Trigonal Li5Cl3Br2 from first principles

The starting structure is that of LiCl (Fm-3m), with 2/5 of the Cl replaced by Br in one ordered arrangement.

We optimised the atoms and lattice with plane-wave LDA in VASP, keeping the symmetry. We then ran the hybrid HSE06 (VASP) on the result.

Computing times, on virtual CPUs of a shared server
Method | k-points | One run
LDA (VASP) | 8×8×8 | 3.5 min on 1 CPU
HSE06 (VASP) | 4×4×4 | 6.6 min on 4 CPUs
One run is the wall time to compute the 10-atom cell from scratch, at fixed geometry with those k-points, plus any analysis of its bands, orbitals and charges, which differs between methods.

The formation energy's elemental references include the Br2 molecule.

Band gap (eV): LDA gives 5.17, HSE06 gives 6.74
Formation energy (eV/atom): LDA gives −1.936
Volume per atom (Å³): LDA gives 16.70
Bulk modulus (GPa): LDA gives 38

In LDA the gap is direct; the valence edge is mainly Br p; the conduction edge is mainly Cl s and Li s.

The measured highest zone-centre phonon is 181 cm⁻¹ at 295 K (Fuller, 1965; on samples of about this composition whose sites are disordered), while LDA gives 401 cm⁻¹.

At 0 K, LDA finds no imaginary vibration at the zone centre.

The crystal is trigonal (R-3m). Its primitive cell in JSON:
{"lattice_angstrom": [[-3.6174, 0.0, 0.0], [1.8087, -3.1328, 0.0], [1.8087, 1.0443, 14.7341]], "species": ["Li", "Li", "Li", "Li", "Li", "Cl", "Cl", "Cl", "Br", "Br"], "fractional": [[0.794, 0.897, 0.6909], [0.0, 0.5, 0.5], [0.206, 0.103, 0.3091], [0.3969, 0.6984, 0.0953], [0.6031, 0.3016, 0.9047], [0.3971, 0.1986, 0.5957], [0.6029, 0.8014, 0.4043], [0.0, 0.0, 0.0], [0.8015, 0.4007, 0.2022], [0.1985, 0.5993, 0.7978]]}